Magnetic moments of LuMn2O4 (I41/a)

The starting structure is that of GdPd2O4 (I41/a), with Pd replaced by Mn, and Gd replaced by Lu. With the Lu_3 pseudopotential, Lu's bonds to O and F come out up to about 1% shorter than in all-electron runs with the same functional, and volumes up to 4% smaller.

Method
VASP relaxed the atoms and the lattice in PBE+U, with PBE PAW potentials (O, Mn_pv, Lu_3), a 520 eV cutoff, Gaussian smearing of 0.05 eV, U = 3.9 eV on Mn d and 6×6×6 k-points along the computed cell's own vectors. r2SCAN was run once at that geometry, with no U, from the same starting spins. The spins are collinear and spin–orbit coupling is left out, so no moment has an orbital part. An atom's moment is the part within a sphere round it, so the atoms' moments needn't add up to the cell's. In a test, such moments on V to Ni lay typically 0.2 to 0.4 μB from measured ordered moments. In a test, a search of spin orders like the one below ended with antiparallel spins for three in four known antiferromagnets, and with parallel ones for seven in eight ferromagnets.

Computing times, on virtual CPUs of a shared server
Method | k-points | Work | Runs | Total CPU time
PBE+U (VASP) | 6×6×6 | 1 cell of 14 atoms, relaxed | 7 | 4.2 h
r2SCAN (VASP) | 6×6×6 | 1 cell of 14 atoms, fixed geometry | 1 | 77 min
A total includes any relaxation, mostly from another method's geometry, and further runs for band edges, spin states, other properties or references, whose cells and meshes can differ.

In a metal, r2SCAN tends to overstate moments. The PBE+U formation energy is against the pure elements, each relaxed by the same method but with no U on Mn. It includes the fitted corrections of Wang et al. (2021) that the Materials Project uses: −0.687 eV for each O and −1.668 eV for each Mn. In a test on known compounds, such values lay typically 0.05 eV per atom from measured enthalpies, and over 0.18 in one case of ten. It doesn't show whether the crystal is stable against other compounds.

Structure
The crystal is tetragonal (I41/a). Its 14-atom cell in fractional coordinates:
a, b, c = 6.301, 6.301, 6.301 Å; α, β, γ = 126.64°, 126.64°, 78.84°
O 0.4989 0.4569 0.3517
O 0.2069 0.3552 0.458
O 0.8972 0.7489 0.542
O 0.1052 0.1472 0.6483
O 0.2511 0.7931 0.1483
O 0.5431 0.8948 0.042
O 0.6448 0.1028 0.8517
O 0.8528 0.5011 0.958
Mn 0.875 0.125 0.75
Mn 0.875 0.625 0.75
Mn 0.875 0.125 0.25
Mn 0.375 0.125 0.25
Lu 0.5 0.5 0
Lu 0.25 0.75 0.5

Spin moments in μB, in the same order of atoms:
PBE+U: −0.01 0.01 0.01 −0.01 −0.01 0.01 −0.01 0.01 3.50 −3.50 −3.50 3.50 0.00 0.00
r2SCAN: −0.02 0.02 0.02 −0.02 −0.02 0.02 −0.02 0.02 3.34 −3.34 −3.34 3.34 0.00 0.00

Results
Property | Method and value
Net spin moment of the 14-atom cell | PBE+U gives 0.00 μB, r2SCAN gives 0.00 μB
Formation energy | PBE+U gives −2.593 eV/atom
Volume | PBE+U gives 11.13 Å³ per atom

In PBE+U the state given has antiparallel spins that cancel, and no gap or one of under 0.1 eV. Its spins started with sizes of 5 μB on Mn. The crystal was first relaxed from a start with parallel spins, and two other patterns of signs were then tried at that geometry. The lower lay 6 meV per atom of Mn below the first state, so it was relaxed in its turn and is the one given. The first had parallel spins, with a net moment of 14.00 μB for this cell. So small a difference leaves the true order open. The relaxation kept the symmetry of the atoms and their starting spins. Any distortions of under 0.02 Å were then averaged out.